Relaxed structures: ScCo2Sn

In ScCo2Sn, a fraction x of the Co atoms was replaced by Rh. Every composition used one cell of 8 atoms with 4 of these sites, and the atoms and the lattice relaxed.

ScCo2Sn (P4/mmm), spin-polarized, relaxed in r2SCAN:
{"group": "P4/mmm", "cell": {"a": 4.325, "c": 3.201}, "sites": [["Co", "2e", 0, 0.5, 0.5], ["Sc", "1a", 0, 0, 0], ["Sn", "1c", 0.5, 0.5, 0]]}

ScCo2Sn (P4/mmm), spin-polarized, relaxed in PBEsol:
{"group": "P4/mmm", "cell": {"a": 4.253, "c": 3.19}, "sites": [["Co", "2e", 0, 0.5, 0.5], ["Sc", "1a", 0, 0, 0], ["Sn", "1c", 0.5, 0.5, 0]]}

ScCo2Sn (P4/mmm), spin-polarized, relaxed in r2SCAN+rVV10:
{"group": "P4/mmm", "cell": {"a": 4.31, "c": 3.188}, "sites": [["Co", "2e", 0, 0.5, 0.5], ["Sc", "1a", 0, 0, 0], ["Sn", "1c", 0.5, 0.5, 0]]}

ScCo2Sn (P4/mmm), spin-polarized, relaxed in HSE06:
{"group": "P4/mmm", "cell": {"a": 4.379, "c": 3.208}, "sites": [["Co", "2e", 0, 0.5, 0.5], ["Sc", "1a", 0, 0, 0], ["Sn", "1c", 0.5, 0.5, 0]]}

Sc2Co3RhSn2 (Fmmm), spin-polarized, relaxed in PBEsol:
{"group": "Fmmm", "cell": {"a": 6.5, "b": 8.512, "c": 8.648}, "sites": [["Co", "4b", 0, 0, 0.5], ["Co", "8c", 0, 0.25, 0.25], ["Rh", "4a", 0, 0, 0], ["Sc", "8e", 0.25, 0.25, 0], ["Sn", "8d", 0.25, 0, 0.25]]}

Sc2Co3RhSn2 (Fmmm), spin-polarized, relaxed in HSE06:
{"group": "Fmmm", "cell": {"a": 6.501, "b": 8.807, "c": 8.868}, "sites": [["Co", "4b", 0, 0, 0.5], ["Co", "8c", 0, 0.25, 0.25], ["Rh", "4a", 0, 0, 0], ["Sc", "8e", 0.25, 0.25, 0], ["Sn", "8d", 0.25, 0, 0.25]]}

ScCoRhSn (Pmmm), spin-polarized, relaxed in r2SCAN:
{"group": "Pmmm", "cell": {"a": 3.291, "b": 4.326, "c": 4.469}, "sites": [["Co", "1d", 0.5, 0, 0.5], ["Rh", "1f", 0.5, 0.5, 0], ["Sc", "1a", 0, 0, 0], ["Sn", "1g", 0, 0.5, 0.5]]}

ScCoRhSn (Pmmm), spin-polarized, relaxed in PBEsol:
{"group": "Pmmm", "cell": {"a": 3.314, "b": 4.248, "c": 4.378}, "sites": [["Co", "1d", 0.5, 0, 0.5], ["Rh", "1f", 0.5, 0.5, 0], ["Sc", "1a", 0, 0, 0], ["Sn", "1g", 0, 0.5, 0.5]]}

ScCoRhSn (Pmmm), spin-polarized, relaxed in r2SCAN+rVV10:
{"group": "Pmmm", "cell": {"a": 3.278, "b": 4.313, "c": 4.452}, "sites": [["Co", "1d", 0.5, 0, 0.5], ["Rh", "1f", 0.5, 0.5, 0], ["Sc", "1a", 0, 0, 0], ["Sn", "1g", 0, 0.5, 0.5]]}

ScCoRhSn (Pmmm), spin-polarized, relaxed in HSE06:
{"group": "Pmmm", "cell": {"a": 3.275, "b": 4.384, "c": 4.497}, "sites": [["Co", "1d", 0.5, 0, 0.5], ["Rh", "1f", 0.5, 0.5, 0], ["Sc", "1a", 0, 0, 0], ["Sn", "1g", 0, 0.5, 0.5]]}

Sc2CoRh3Sn2 (Fmmm), relaxed in PBEsol:
{"group": "Fmmm", "cell": {"a": 6.949, "b": 8.467, "c": 8.598}, "sites": [["Co", "4b", 0, 0, 0.5], ["Rh", "4a", 0, 0, 0], ["Rh", "8c", 0, 0.25, 0.25], ["Sc", "8d", 0.25, 0, 0.25], ["Sn", "8e", 0.25, 0.25, 0]]}

Sc2CoRh3Sn2 (Fmmm), relaxed in HSE06:
{"group": "Fmmm", "cell": {"a": 6.976, "b": 8.514, "c": 8.608}, "sites": [["Co", "4b", 0, 0, 0.5], ["Rh", "4a", 0, 0, 0], ["Rh", "8c", 0, 0.25, 0.25], ["Sc", "8d", 0.25, 0, 0.25], ["Sn", "8e", 0.25, 0.25, 0]]}

ScRh2Sn (P4/mmm), relaxed in r2SCAN:
{"group": "P4/mmm", "cell": {"a": 4.322, "c": 3.531}, "sites": [["Rh", "2e", 0, 0.5, 0.5], ["Sc", "1a", 0, 0, 0], ["Sn", "1c", 0.5, 0.5, 0]]}

ScRh2Sn (P4/mmm), relaxed in PBEsol:
{"group": "P4/mmm", "cell": {"a": 4.291, "c": 3.516}, "sites": [["Rh", "2e", 0, 0.5, 0.5], ["Sc", "1a", 0, 0, 0], ["Sn", "1c", 0.5, 0.5, 0]]}

ScRh2Sn (P4/mmm), relaxed in r2SCAN+rVV10:
{"group": "P4/mmm", "cell": {"a": 4.308, "c": 3.517}, "sites": [["Rh", "2e", 0, 0.5, 0.5], ["Sc", "1a", 0, 0, 0], ["Sn", "1c", 0.5, 0.5, 0]]}

ScRh2Sn (P4/mmm), relaxed in HSE06:
{"group": "P4/mmm", "cell": {"a": 4.319, "c": 3.507}, "sites": [["Rh", "2e", 0, 0.5, 0.5], ["Sc", "1a", 0, 0, 0], ["Sn", "1c", 0.5, 0.5, 0]]}
